Computed properties of RbZnBiF6 (P312)

This crystal was built from RbHgBiF6 (P312) by replacing Hg by Zn.

How was it computed?
The geometry is from r2SCAN (our DFT code, 500 eV cutoff) under symmetry constraints. Single-point runs followed with the hybrid HSE06 (our DFT code). Values from PBEsol (our DFT code) follow a separate relaxation.

Computing times, on virtual CPUs of a shared Intel Xeon server
Method | k-points | One run
r2SCAN (our DFT code) | 5×5×4 | 1.9 min on 1 CPU
PBEsol (our DFT code) | 5×5×4 | 78 s on 1 CPU
r2SCAN+D3(BJ) (our DFT code) | 5×5×4 | 70 s on 1 CPU
HSE06 (our DFT code) | 3×3×2 | 2.1 min on 1 CPU
r2SCAN0 (our DFT code) | 3×3×2 | 2.9 min on 1 CPU
HSE06+BSE (VASP) | 4×4×4 | not given
One run is the wall time to compute the 9-atom cell from scratch, at fixed geometry with those k-points, plus any analysis of its bands, orbitals and charges, which differs between methods. The time of a method with +BSE in its name includes its semilocal bands and screening, but not the run whose gap it borrows.

Spin-orbit coupling is left out of the properties listed below, though the crystal holds Bi.

Where are the atoms?
data_RbZnBiF6
_symmetry_space_group_name_H-M 'P312'
_symmetry_Int_Tables_number 149
_cell_length_a 5.821
_cell_length_b 5.821
_cell_length_c 5.894
_cell_angle_alpha 90
_cell_angle_beta 90
_cell_angle_gamma 120
loop_
_atom_site_label
_atom_site_fract_x
_atom_site_fract_y
_atom_site_fract_z
F1 0.6358 0.0286 0.3052
Rb1 0 0 0
Zn1 0.6667 0.3333 0.5
Bi1 0.3333 0.6667 0.5

Rb has 6 F at 2.85 Å; Zn has 6 F at 2.04 Å; Bi has 6 F at 2.27 Å.

What is known of its stability?
At 0 K, r2SCAN finds it unstable, with imaginary vibration at the zone centre (down to 66i cm⁻¹).

What does the calculation predict?
Property | Method and value
Band gap (eV) | r2SCAN gives 4.89, HSE06 gives 5.84, PBEsol gives 4.43
Formation energy (eV/atom) | r2SCAN gives −2.645, PBEsol gives −2.453
Volume per atom (Å³) | r2SCAN gives 19.22, PBEsol gives 19.22
Bulk modulus (GPa) | PBEsol gives 27
Harmonic-mean electron mass (m_e) | r2SCAN gives 1.104, PBEsol gives 1.096
Mean electronic permittivity | r2SCAN gives 2.20, PBEsol gives 2.31

In r2SCAN the gap is indirect; the valence edge is mainly F p and Bi s. Excitons were added by the Bethe-Salpeter equation (HSE06+BSE, in VASP), on PBEsol bands moved rigidly to the gap of HSE06. In tests, such excitons' binding energies lay up to 35% above those of published calculations. The ions are held still. In a polar crystal their screening weakens the real binding, at times severalfold if it is well under 1 eV. The equation's k-mesh and limited bands can put its refractive index 5% off, or 10% near the absorption edge. HSE06's gap is often 1 to 3 eV too narrow in a wide-gap crystal, and about 1 eV in a thin film, which puts the excitons too low by as much, and an index up to 15% too high. In HSE06+BSE, the lowest direct exciton's binding energy is 1.89 eV, the lowest bright exciton's energy is 4.18 eV and the mean refractive index at 589 nm is 1.67. The binding energy counts from the smallest direct gap, and that exciton is bright.